Relaxed structures: TiSeTe

In TiSeTe, every Ti atom was replaced by Mo or Sn. Each began in the structure of TiSeTe, and the atoms and the lattice relaxed within its symmetry.

TiSeTe (P63mc), relaxed in r2SCAN+rVV10 (our DFT code):
{"group": "P6_3mc", "cell": {"a": 3.651, "c": 13.185}, "sites": [["Se", "2a", 0, 0, 0.1076], ["Te", "2b", "1/3", "2/3", 0.8629], ["Ti", "2b", "1/3", "2/3", 0.501]]}

TiSeTe (P63mc), relaxed in rVV10 (our DFT code):
{"group": "P6_3mc", "cell": {"a": 3.685, "c": 13.196}, "sites": [["Se", "2a", 0, 0, 0.1098], ["Te", "2b", "1/3", "2/3", 0.8604], ["Ti", "2b", "1/3", "2/3", 0.5013]]}

TiSeTe (P63mc), relaxed in LDA (CP2K):
{"group": "P6_3mc", "cell": {"a": 3.56, "c": 12.959}, "sites": [["Se", "2a", 0, 0, 0.1108], ["Te", "2b", "1/3", "2/3", 0.8596], ["Ti", "2b", "1/3", "2/3", 0.5011]]}

MoSeTe (P63mc), unstable to distortion according to a learned potential, relaxed in r2SCAN+rVV10 (our DFT code):
{"group": "P6_3mc", "cell": {"a": 3.399, "c": 13.599}, "sites": [["Mo", "2b", "1/3", "2/3", 0.4984], ["Se", "2a", 0, 0, 0.1164], ["Te", "2b", "1/3", "2/3", 0.8568]]}

MoSeTe (P63mc), unstable to distortion according to a learned potential, relaxed in rVV10 (our DFT code):
{"group": "P6_3mc", "cell": {"a": 3.454, "c": 13.644}, "sites": [["Mo", "2b", "1/3", "2/3", 0.4984], ["Se", "2a", 0, 0, 0.1183], ["Te", "2b", "1/3", "2/3", 0.8548]]}

MoSeTe (P63mc), unstable to distortion according to a learned potential, relaxed in LDA (CP2K):
{"group": "P6_3mc", "cell": {"a": 3.367, "c": 13.266}, "sites": [["Mo", "2b", "1/3", "2/3", 0.4988], ["Se", "2a", 0, 0, 0.1194], ["Te", "2b", "1/3", "2/3", 0.8533]]}

SnSeTe (P63mc), relaxed in r2SCAN+rVV10 (our DFT code):
{"group": "P6_3mc", "cell": {"a": 3.97, "c": 12.928}, "sites": [["Se", "2a", 0, 0, 0.1168], ["Sn", "2b", "1/3", "2/3", 0.4964], ["Te", "2b", "1/3", "2/3", 0.8584]]}

SnSeTe (P63mc), relaxed in rVV10 (our DFT code) (doubtful: it relaxed to a cell whose proportions differ from the given one's by over 8%):
{"group": "P6_3mc", "cell": {"a": 4.101, "c": 12.337}, "sites": [["Se", "2a", 0, 0, 0.1273], ["Sn", "2b", "1/3", "2/3", 0.496], ["Te", "2b", "1/3", "2/3", 0.8482]]}

SnSeTe (P63mc), relaxed in LDA (CP2K):
{"group": "P6_3mc", "cell": {"a": 3.955, "c": 12.14}, "sites": [["Se", "2a", 0, 0, 0.1255], ["Sn", "2b", "1/3", "2/3", 0.4963], ["Te", "2b", "1/3", "2/3", 0.8497]]}

SnSeTe (P63mc), held on the lattice of TiSeTe, relaxed in r2SCAN+rVV10 (our DFT code):
{"group": "P6_3mc", "cell": {"a": 3.651, "c": 13.181}, "sites": [["Se", "2a", 0, 0, 0.1226], ["Sn", "2b", "1/3", "2/3", 0.4985], ["Te", "2b", "1/3", "2/3", 0.8504]]}

SnSeTe (P63mc), held on the lattice of TiSeTe, relaxed in rVV10 (our DFT code):
{"group": "P6_3mc", "cell": {"a": 3.685, "c": 13.196}, "sites": [["Se", "2a", 0, 0, 0.1316], ["Sn", "2b", "1/3", "2/3", 0.5018], ["Te", "2b", "1/3", "2/3", 0.8381]]}

SnSeTe (P63mc), held on the lattice of TiSeTe, relaxed in LDA (CP2K):
{"group": "P6_3mc", "cell": {"a": 3.56, "c": 12.959}, "sites": [["Se", "2a", 0, 0, 0.1311], ["Sn", "2b", "1/3", "2/3", 0.5024], ["Te", "2b", "1/3", "2/3", 0.8381]]}
